Relaxed structures: ZrAu4

Biaxial strain was applied to ZrAu4 in the (001) plane. Positive strain is tensile. The atoms and the rest of the lattice relaxed, so that the only stress is the imposed one.

ZrAu4 (I4/m), relaxed in r2SCAN+SOC (our DFT code):
{"group": "I4/m", "cell": {"a": 6.612, "c": 4.093}, "sites": [["Au", "8h", 0.1049, 0.7035, 0.5], ["Zr", "2a", 0, 0, 0]]}

ZrAu4 (I4/m), relaxed in HSEsol+SOC (our DFT code):
{"group": "I4/m", "cell": {"a": 6.528, "c": 4.06}, "sites": [["Au", "8h", 0.1048, 0.7032, 0.5], ["Zr", "2a", 0, 0, 0]]}

ZrAu4 (I4/m), relaxed in rev-vdW-DF2 (CP2K):
{"group": "I4/m", "cell": {"a": 6.618, "c": 4.121}, "sites": [["Au", "8h", 0.1043, 0.703, 0.5], ["Zr", "2a", 0, 0, 0]]}

ZrAu4 (I4/m), -1% biaxial strain in the (001) plane, relaxed in r2SCAN (our DFT code):
{"group": "I4/m", "cell": {"a": 6.562, "c": 4.17}, "sites": [["Au", "8h", 0.104, 0.7037, 0.5], ["Zr", "2a", 0, 0, 0]]}

ZrAu4 (I4/m), -1% biaxial strain in the (001) plane, relaxed in PBEsol (our DFT code):
{"group": "I4/m", "cell": {"a": 6.5, "c": 4.137}, "sites": [["Au", "8h", 0.1036, 0.703, 0.5], ["Zr", "2a", 0, 0, 0]]}

ZrAu4 (I4/m), -1% biaxial strain in the (001) plane, relaxed in r2SCAN+SOC (our DFT code):
{"group": "I4/m", "cell": {"a": 6.546, "c": 4.16}, "sites": [["Au", "8h", 0.1039, 0.7035, 0.5], ["Zr", "2a", 0, 0, 0]]}

ZrAu4 (I4/m), -1% biaxial strain in the (001) plane, relaxed in HSE06 (our DFT code):
{"group": "I4/m", "cell": {"a": 6.557, "c": 4.159}, "sites": [["Au", "8h", 0.1042, 0.7039, 0.5], ["Zr", "2a", 0, 0, 0]]}

ZrAu4 (I4/m), -1% biaxial strain in the (001) plane, relaxed in HSEsol+SOC (our DFT code):
{"group": "I4/m", "cell": {"a": 6.463, "c": 4.122}, "sites": [["Au", "8h", 0.1037, 0.7032, 0.5], ["Zr", "2a", 0, 0, 0]]}

ZrAu4 (I4/m), +1% biaxial strain in the (001) plane, relaxed in r2SCAN (our DFT code):
{"group": "I4/m", "cell": {"a": 6.695, "c": 4.042}, "sites": [["Au", "8h", 0.1057, 0.7036, 0.5], ["Zr", "2a", 0, 0, 0]]}

ZrAu4 (I4/m), +1% biaxial strain in the (001) plane, relaxed in PBEsol (our DFT code):
{"group": "I4/m", "cell": {"a": 6.631, "c": 4.007}, "sites": [["Au", "8h", 0.1056, 0.7028, 0.5], ["Zr", "2a", 0, 0, 0]]}

ZrAu4 (I4/m), +1% biaxial strain in the (001) plane, relaxed in r2SCAN+SOC (our DFT code):
{"group": "I4/m", "cell": {"a": 6.678, "c": 4.029}, "sites": [["Au", "8h", 0.1058, 0.7034, 0.5], ["Zr", "2a", 0, 0, 0]]}

ZrAu4 (I4/m), +1% biaxial strain in the (001) plane, relaxed in HSE06 (our DFT code):
{"group": "I4/m", "cell": {"a": 6.689, "c": 4.027}, "sites": [["Au", "8h", 0.1058, 0.704, 0.5], ["Zr", "2a", 0, 0, 0]]}

ZrAu4 (I4/m), +1% biaxial strain in the (001) plane, relaxed in HSEsol+SOC (our DFT code):
{"group": "I4/m", "cell": {"a": 6.593, "c": 3.993}, "sites": [["Au", "8h", 0.1058, 0.7031, 0.5], ["Zr", "2a", 0, 0, 0]]}

ZrAu4 (I4/m), +2% biaxial strain in the (001) plane, relaxed in r2SCAN (our DFT code):
{"group": "I4/m", "cell": {"a": 6.761, "c": 3.976}, "sites": [["Au", "8h", 0.1064, 0.7034, 0.5], ["Zr", "2a", 0, 0, 0]]}

ZrAu4 (I4/m), +2% biaxial strain in the (001) plane, relaxed in PBEsol (our DFT code):
{"group": "I4/m", "cell": {"a": 6.697, "c": 3.943}, "sites": [["Au", "8h", 0.1065, 0.7024, 0.5], ["Zr", "2a", 0, 0, 0]]}

ZrAu4 (I4/m), +2% biaxial strain in the (001) plane, relaxed in r2SCAN+SOC (our DFT code):
{"group": "I4/m", "cell": {"a": 6.744, "c": 3.963}, "sites": [["Au", "8h", 0.1067, 0.703, 0.5], ["Zr", "2a", 0, 0, 0]]}

ZrAu4 (I4/m), +2% biaxial strain in the (001) plane, relaxed in HSE06 (our DFT code):
{"group": "I4/m", "cell": {"a": 6.756, "c": 3.962}, "sites": [["Au", "8h", 0.1066, 0.7037, 0.5], ["Zr", "2a", 0, 0, 0]]}

ZrAu4 (I4/m), +2% biaxial strain in the (001) plane, relaxed in HSEsol+SOC (our DFT code):
{"group": "I4/m", "cell": {"a": 6.659, "c": 3.925}, "sites": [["Au", "8h", 0.1066, 0.7027, 0.5], ["Zr", "2a", 0, 0, 0]]}

ZrAu4 (I4/m), +2% biaxial strain in the (001) plane, relaxed in rev-vdW-DF2 (CP2K):
{"group": "I4/m", "cell": {"a": 6.75, "c": 3.993}, "sites": [["Au", "8h", 0.1061, 0.7024, 0.5], ["Zr", "2a", 0, 0, 0]]}

ZrAu4 (I4/m), +2% biaxial strain in the (001) plane, other dimensions held, relaxed in r2SCAN (our DFT code):
{"group": "I4/m", "cell": {"a": 6.761, "c": 4.106}, "sites": [["Au", "8h", 0.1061, 0.7051, 0.5], ["Zr", "2a", 0, 0, 0]]}

ZrAu4 (I4/m), +2% biaxial strain in the (001) plane, other dimensions held, relaxed in PBEsol (our DFT code):
{"group": "I4/m", "cell": {"a": 6.697, "c": 4.071}, "sites": [["Au", "8h", 0.1058, 0.7039, 0.5], ["Zr", "2a", 0, 0, 0]]}

ZrAu4 (I4/m), +2% biaxial strain in the (001) plane, other dimensions held, relaxed in r2SCAN+SOC (our DFT code):
{"group": "I4/m", "cell": {"a": 6.744, "c": 4.093}, "sites": [["Au", "8h", 0.1062, 0.7048, 0.5], ["Zr", "2a", 0, 0, 0]]}

ZrAu4 (I4/m), +2% biaxial strain in the (001) plane, other dimensions held, relaxed in HSE06 (our DFT code):
{"group": "I4/m", "cell": {"a": 6.756, "c": 4.094}, "sites": [["Au", "8h", 0.106, 0.7055, 0.5], ["Zr", "2a", 0, 0, 0]]}

ZrAu4 (I4/m), +2% biaxial strain in the (001) plane, other dimensions held, relaxed in HSEsol+SOC (our DFT code):
{"group": "I4/m", "cell": {"a": 6.659, "c": 4.059}, "sites": [["Au", "8h", 0.106, 0.7043, 0.5], ["Zr", "2a", 0, 0, 0]]}
